Relaxed structures: SiSb4Te7

In SiSb4Te7, every Te atom was replaced by S or Se. Each began in the structure of SiSb4Te7, and the atoms and the lattice relaxed within its symmetry.

SiSb4Te7 (P-3m1), relaxed in rev-vdW-DF2 (VASP):
{"group": "P-3m1", "cell": {"a": 4.277, "c": 23.702}, "sites": [["Sb", "2d", "1/3", "2/3", 0.1529], ["Sb", "2d", "1/3", "2/3", 0.4156], ["Si", "1a", 0, 0, 0], ["Te", "1b", 0, 0, 0.5], ["Te", "2c", 0, 0, 0.2263], ["Te", "2d", "1/3", "2/3", 0.6578], ["Te", "2d", "1/3", "2/3", 0.9328]]}

SiSb4Te7 (P-3m1), relaxed in vdW-DF3-opt2 (Quantum ESPRESSO):
{"group": "P-3m1", "cell": {"a": 4.279, "c": 23.59}, "sites": [["Sb", "2d", "1/3", "2/3", 0.1535], ["Sb", "2d", "1/3", "2/3", 0.4153], ["Si", "1a", 0, 0, 0], ["Te", "1b", 0, 0, 0.5], ["Te", "2c", 0, 0, 0.2271], ["Te", "2d", "1/3", "2/3", 0.6584], ["Te", "2d", "1/3", "2/3", 0.9327]]}

SiSb4Te7 (P-3m1), relaxed in optB88-vdW (SIESTA):
{"group": "P-3m1", "cell": {"a": 4.351, "c": 24.147}, "sites": [["Sb", "2d", "1/3", "2/3", 0.1531], ["Sb", "2d", "1/3", "2/3", 0.4161], ["Si", "1a", 0, 0, 0], ["Te", "1b", 0, 0, 0.5], ["Te", "2c", 0, 0, 0.2255], ["Te", "2d", "1/3", "2/3", 0.6563], ["Te", "2d", "1/3", "2/3", 0.9324]]}

SiSb4S7 (P-3m1), unstable to distortion according to a learned potential, relaxed in rev-vdW-DF2 (VASP):
{"group": "P-3m1", "cell": {"a": 3.871, "c": 21.426}, "sites": [["S", "1b", 0, 0, 0.5], ["S", "2c", 0, 0, 0.222], ["S", "2d", "1/3", "2/3", 0.6538], ["S", "2d", "1/3", "2/3", 0.9334], ["Sb", "2d", "1/3", "2/3", 0.1536], ["Sb", "2d", "1/3", "2/3", 0.4147], ["Si", "1a", 0, 0, 0]]}

SiSb4S7 (P-3m1), unstable to distortion according to a learned potential, relaxed in vdW-DF3-opt2 (Quantum ESPRESSO):
{"group": "P-3m1", "cell": {"a": 3.872, "c": 21.356}, "sites": [["S", "1b", 0, 0, 0.5], ["S", "2c", 0, 0, 0.2227], ["S", "2d", "1/3", "2/3", 0.6544], ["S", "2d", "1/3", "2/3", 0.9334], ["Sb", "2d", "1/3", "2/3", 0.1541], ["Sb", "2d", "1/3", "2/3", 0.4143], ["Si", "1a", 0, 0, 0]]}

SiSb4S7 (P-3m1), unstable to distortion according to a learned potential, relaxed in optB88-vdW (SIESTA):
{"group": "P-3m1", "cell": {"a": 3.946, "c": 21.443}, "sites": [["S", "1b", 0, 0, 0.5], ["S", "2c", 0, 0, 0.225], ["S", "2d", "1/3", "2/3", 0.6555], ["S", "2d", "1/3", "2/3", 0.9323], ["Sb", "2d", "1/3", "2/3", 0.1558], ["Sb", "2d", "1/3", "2/3", 0.4139], ["Si", "1a", 0, 0, 0]]}

SiSb4Se7 (P-3m1), relaxed in rev-vdW-DF2 (VASP):
{"group": "P-3m1", "cell": {"a": 4.023, "c": 22.222}, "sites": [["Sb", "2d", "1/3", "2/3", 0.1544], ["Sb", "2d", "1/3", "2/3", 0.4147], ["Se", "1b", 0, 0, 0.5], ["Se", "2c", 0, 0, 0.2257], ["Se", "2d", "1/3", "2/3", 0.6567], ["Se", "2d", "1/3", "2/3", 0.9325], ["Si", "1a", 0, 0, 0]]}

SiSb4Se7 (P-3m1), relaxed in vdW-DF3-opt2 (Quantum ESPRESSO):
{"group": "P-3m1", "cell": {"a": 4.024, "c": 22.206}, "sites": [["Sb", "2d", "1/3", "2/3", 0.1546], ["Sb", "2d", "1/3", "2/3", 0.4145], ["Se", "1b", 0, 0, 0.5], ["Se", "2c", 0, 0, 0.2257], ["Se", "2d", "1/3", "2/3", 0.6567], ["Se", "2d", "1/3", "2/3", 0.9326], ["Si", "1a", 0, 0, 0]]}

SiSb4Se7 (P-3m1), relaxed in optB88-vdW (SIESTA):
{"group": "P-3m1", "cell": {"a": 4.102, "c": 22.552}, "sites": [["Sb", "2d", "1/3", "2/3", 0.1555], ["Sb", "2d", "1/3", "2/3", 0.4147], ["Se", "1b", 0, 0, 0.5], ["Se", "2c", 0, 0, 0.2259], ["Se", "2d", "1/3", "2/3", 0.6559], ["Se", "2d", "1/3", "2/3", 0.9319], ["Si", "1a", 0, 0, 0]]}

SiSb4Se7 (P-3m1), held on the lattice of SiSb4Te7, relaxed in r2SCAN+rVV10 (VASP):
{"group": "P-3m1", "cell": {"a": 4.252, "c": 24.084}, "sites": [["Sb", "2d", "1/3", "2/3", 0.1371], ["Sb", "2d", "1/3", "2/3", 0.4246], ["Se", "1b", 0, 0, 0.5], ["Se", "2c", 0, 0, 0.1971], ["Se", "2d", "1/3", "2/3", 0.6357], ["Se", "2d", "1/3", "2/3", 0.9396], ["Si", "1a", 0, 0, 0]]}

SiSb4Se7 (P-3m1), held on the lattice of SiSb4Te7, relaxed in rev-vdW-DF2 (VASP):
{"group": "P-3m1", "cell": {"a": 4.278, "c": 23.623}, "sites": [["Sb", "2d", "1/3", "2/3", 0.1406], ["Sb", "2d", "1/3", "2/3", 0.4227], ["Se", "1b", 0, 0, 0.5], ["Se", "2c", 0, 0, 0.2027], ["Se", "2d", "1/3", "2/3", 0.6397], ["Se", "2d", "1/3", "2/3", 0.9382], ["Si", "1a", 0, 0, 0]]}

SiSb4Se7 (P-3m1), held on the lattice of SiSb4Te7, relaxed in vdW-DF3-opt2 (Quantum ESPRESSO):
{"group": "P-3m1", "cell": {"a": 4.28, "c": 23.51}, "sites": [["Sb", "2d", "1/3", "2/3", 0.1414], ["Sb", "2d", "1/3", "2/3", 0.4221], ["Se", "1b", 0, 0, 0.5], ["Se", "2c", 0, 0, 0.2037], ["Se", "2d", "1/3", "2/3", 0.6404], ["Se", "2d", "1/3", "2/3", 0.9379], ["Si", "1a", 0, 0, 0]]}

SiSb4Se7 (P-3m1), held on the lattice of SiSb4Te7, relaxed in optB88-vdW (SIESTA):
{"group": "P-3m1", "cell": {"a": 4.351, "c": 24.106}, "sites": [["Sb", "2d", "1/3", "2/3", 0.1412], ["Sb", "2d", "1/3", "2/3", 0.4227], ["Se", "1b", 0, 0, 0.5], ["Se", "2c", 0, 0, 0.2026], ["Se", "2d", "1/3", "2/3", 0.639], ["Se", "2d", "1/3", "2/3", 0.938], ["Si", "1a", 0, 0, 0]]}
